Relaxed structures: In3GaPAs3

In In3GaPAs3, one As atom in 12 (next to 3 Ga and 1 In) was replaced by Si or Te. All runs used one cell of 32 atoms, in which the atoms and the lattice relaxed.

Si substituting for As (next to 3 Ga and 1 In) in In3GaPAs3 (P3m1), 1 in 12, relaxed in r2SCAN:
{"group": "P3m1", "cell": {"a": 8.362, "c": 13.881}, "sites": [["As", "1b", "1/3", "2/3", 0.1874], ["As", "1b", "1/3", "2/3", 0.6778], ["As", "3d", 0.331, 0.1655, 0.1852], ["As", "3d", 0.3347, 0.1674, 0.6788], ["As", "3d", 0.5014, 0.0028, 0.4481], ["Ga", "1b", "1/3", "2/3", 0.4992], ["Ga", "3d", 0.3234, 0.1617, 0.5004], ["In", "1a", 0, 0, 0.2627], ["In", "1a", 0, 0, 0.7497], ["In", "1b", "1/3", "2/3", 0.9974], ["In", "3d", 0.0007, 0.5004, 0.7501], ["In", "3d", 0.3337, 0.1669, 0.9957], ["In", "3d", 0.5011, 0.0021, 0.2572], ["P", "1a", 0, 0, 0.9338], ["P", "3d", 0.0009, 0.5004, 0.934], ["Si", "1a", 0, 0, 0.4475]]}

Si substituting for As (next to 3 Ga and 1 In) in In3GaPAs3 (P3m1), 1 in 12, relaxed in PBEsol:
{"group": "P3m1", "cell": {"a": 8.328, "c": 13.824}, "sites": [["As", "1b", "1/3", "2/3", 0.1876], ["As", "1b", "1/3", "2/3", 0.6776], ["As", "3d", 0.3307, 0.1653, 0.185], ["As", "3d", 0.3348, 0.1674, 0.6787], ["As", "3d", 0.5016, 0.0033, 0.4483], ["Ga", "1b", "1/3", "2/3", 0.4985], ["Ga", "3d", 0.3234, 0.1617, 0.4999], ["In", "1a", 0, 0, 0.2629], ["In", "1a", 0, 0, 0.7498], ["In", "1b", "1/3", "2/3", 0.9974], ["In", "3d", 0.0008, 0.5004, 0.7504], ["In", "3d", 0.3337, 0.1669, 0.9954], ["In", "3d", 0.5012, 0.0024, 0.2574], ["P", "1a", 0, 0, 0.9339], ["P", "3d", 0.001, 0.5005, 0.9342], ["Si", "1a", 0, 0, 0.4477]]}

Si substituting for As (next to 3 Ga and 1 In) in In3GaPAs3 (P3m1), 1 in 12, relaxed in HSE06:
{"group": "P3m1", "cell": {"a": 8.368, "c": 13.881}, "sites": [["As", "1b", "1/3", "2/3", 0.1874], ["As", "1b", "1/3", "2/3", 0.6783], ["As", "3d", 0.3311, 0.1656, 0.1852], ["As", "3d", 0.3347, 0.1674, 0.6793], ["As", "3d", 0.5014, 0.0027, 0.4476], ["Ga", "1b", "1/3", "2/3", 0.4992], ["Ga", "3d", 0.3239, 0.1619, 0.5006], ["In", "1a", 0, 0, 0.2619], ["In", "1a", 0, 0, 0.75], ["In", "1b", "1/3", "2/3", 0.9971], ["In", "3d", 0.0008, 0.5004, 0.7505], ["In", "3d", 0.3336, 0.1668, 0.9954], ["In", "3d", 0.501, 0.0021, 0.2566], ["P", "1a", 0, 0, 0.9341], ["P", "3d", 0.0008, 0.5004, 0.9344], ["Si", "1a", 0, 0, 0.4468]]}

Te substituting for As (next to 3 Ga and 1 In) in In3GaPAs3 (P3m1), 1 in 12, relaxed in r2SCAN:
{"group": "P3m1", "cell": {"a": 8.493, "c": 13.826}, "sites": [["As", "1b", "1/3", "2/3", 0.1882], ["As", "1b", "1/3", "2/3", 0.6821], ["As", "3d", 0.0007, 0.5004, 0.4475], ["As", "3d", 0.3365, 0.1683, 0.683], ["As", "3d", 0.3379, 0.169, 0.1847], ["Ga", "1b", "1/3", "2/3", 0.5036], ["Ga", "3d", 0.3633, 0.1816, 0.5064], ["In", "1a", 0, 0, 0.2393], ["In", "1a", 0, 0, 0.7466], ["In", "1b", "1/3", "2/3", 0.9958], ["In", "3d", 0.0001, 0.5001, 0.2549], ["In", "3d", 0.0019, 0.5009, 0.7508], ["In", "3d", 0.3336, 0.1668, 0.9923], ["P", "1a", 0, 0, 0.9334], ["P", "3d", 0.0011, 0.5006, 0.9359], ["Te", "1a", 0, 0, 0.4482]]}

Te substituting for As (next to 3 Ga and 1 In) in In3GaPAs3 (P3m1), 1 in 12, relaxed in PBEsol:
{"group": "P3m1", "cell": {"a": 8.468, "c": 13.744}, "sites": [["As", "1b", "1/3", "2/3", 0.1878], ["As", "1b", "1/3", "2/3", 0.6828], ["As", "3d", 0.0013, 0.5007, 0.4472], ["As", "3d", 0.3366, 0.1683, 0.6836], ["As", "3d", 0.338, 0.169, 0.1845], ["Ga", "1b", "1/3", "2/3", 0.5036], ["Ga", "3d", 0.3626, 0.1813, 0.5061], ["In", "1a", 0, 0, 0.2394], ["In", "1a", 0, 0, 0.747], ["In", "1b", "1/3", "2/3", 0.9949], ["In", "3d", 0.0002, 0.5001, 0.2542], ["In", "3d", 0.0018, 0.5009, 0.7514], ["In", "3d", 0.3334, 0.1667, 0.9916], ["P", "1a", 0, 0, 0.9338], ["P", "3d", 0.001, 0.5005, 0.9367], ["Te", "1a", 0, 0, 0.4487]]}

Te substituting for As (next to 3 Ga and 1 In) in In3GaPAs3 (P3m1), 1 in 12, relaxed in HSE06:
{"group": "P3m1", "cell": {"a": 8.496, "c": 13.848}, "sites": [["As", "1b", "1/3", "2/3", 0.1878], ["As", "1b", "1/3", "2/3", 0.6826], ["As", "3d", 0.0019, 0.501, 0.4472], ["As", "3d", 0.3359, 0.1679, 0.6834], ["As", "3d", 0.3381, 0.169, 0.1848], ["Ga", "1b", "1/3", "2/3", 0.503], ["Ga", "3d", 0.3632, 0.1816, 0.5061], ["In", "1a", 0, 0, 0.2391], ["In", "1a", 0, 0, 0.7476], ["In", "1b", "1/3", "2/3", 0.9954], ["In", "3d", 0.0005, 0.5003, 0.2549], ["In", "3d", 0.0019, 0.501, 0.7509], ["In", "3d", 0.3338, 0.1669, 0.9925], ["P", "1a", 0, 0, 0.934], ["P", "3d", 0.001, 0.5005, 0.9358], ["Te", "1a", 0, 0, 0.4476]]}
